Relaxed structures: Li7VAs4

Shear strain was applied to Li7VAs4 between [100] and [010]. The strain is the decrease of the right angle between them, in hundredths of a radian. Indices refer to the conventional cell of the ordered crystal (C2/c). Only the atoms relaxed in the strained cells.

Li7VAs4 (C2/c), +1.2% shear strain between [100] and [010], relaxed in PBEsol (GPAW):
{"group": "P-1", "cell": {"a": 6.016, "b": 7.254, "c": 11.123, "alpha": 77.63, "beta": 74.39, "gamma": 66.19}, "sites": [["As", "2i", 0.0766, 0.9601, 0.806], ["As", "2i", 0.1558, 0.4588, 0.3062], ["As", "2i", 0.3667, 0.8103, 0.4234], ["As", "2i", 0.4014, 0.3097, 0.9234], ["Li", "2i", 0.0145, 0.1408, 0.379], ["Li", "2i", 0.0242, 0.3772, 0.1226], ["Li", "2i", 0.2382, 0.2513, 0.7497], ["Li", "2i", 0.2494, 0.4935, 0.5086], ["Li", "2i", 0.252, 0.0049, 0.9916], ["Li", "2i", 0.4668, 0.6427, 0.8775], ["Li", "2i", 0.4753, 0.8761, 0.6236], ["V", "2i", 0.2607, 0.7505, 0.2498]]}

Li7VAs4 (C2/c), +2.4% shear strain between [100] and [010], relaxed in PBEsol (GPAW):
{"group": "P-1", "cell": {"a": 6.016, "b": 7.222, "c": 11.119, "alpha": 77.78, "beta": 74.47, "gamma": 66.76}, "sites": [["As", "2i", 0.0753, 0.9607, 0.8058], ["As", "2i", 0.1549, 0.4582, 0.3063], ["As", "2i", 0.3672, 0.8106, 0.4234], ["As", "2i", 0.4023, 0.3094, 0.9234], ["Li", "2i", 0.0152, 0.1397, 0.3798], ["Li", "2i", 0.024, 0.3777, 0.1221], ["Li", "2i", 0.2378, 0.2526, 0.7494], ["Li", "2i", 0.2497, 0.4926, 0.5087], ["Li", "2i", 0.2522, 0.004, 0.9917], ["Li", "2i", 0.4676, 0.6436, 0.8767], ["Li", "2i", 0.475, 0.8754, 0.6241], ["V", "2i", 0.2606, 0.7509, 0.2497]]}

Li7VAs4 (C2/c), +3.6% shear strain between [100] and [010], relaxed in PBEsol (GPAW):
{"group": "P-1", "cell": {"a": 6.017, "b": 7.189, "c": 11.115, "alpha": 77.92, "beta": 74.54, "gamma": 67.34}, "sites": [["As", "2i", 0.074, 0.9614, 0.8057], ["As", "2i", 0.1541, 0.4575, 0.3064], ["As", "2i", 0.3677, 0.8109, 0.4235], ["As", "2i", 0.4032, 0.309, 0.9233], ["Li", "2i", 0.0158, 0.1386, 0.3805], ["Li", "2i", 0.0239, 0.3782, 0.1216], ["Li", "2i", 0.2375, 0.2539, 0.749], ["Li", "2i", 0.2501, 0.4918, 0.5088], ["Li", "2i", 0.2523, 0.0031, 0.9918], ["Li", "2i", 0.4684, 0.6445, 0.876], ["Li", "2i", 0.4745, 0.8748, 0.6246], ["V", "2i", 0.2604, 0.7514, 0.2495]]}
